Relaxed structures: Cd2SnO4

In Cd2SnO4, a fraction x of the Sn atoms was replaced by Si. Every composition used one cell of 14 atoms with 2 of these sites, and the atoms and the lattice relaxed.

Cd2SiO4 (Pbam), relaxed in PBEsol (VASP):
{"group": "Pbam", "cell": {"a": 5.421, "b": 9.632, "c": 2.908}, "sites": [["Cd", "4h", 0.0544, 0.3281, 0.5], ["O", "4g", 0.1178, 0.829, 0], ["O", "4h", 0.2087, 0.0417, 0.5], ["Si", "2a", 0, 0, 0]]}
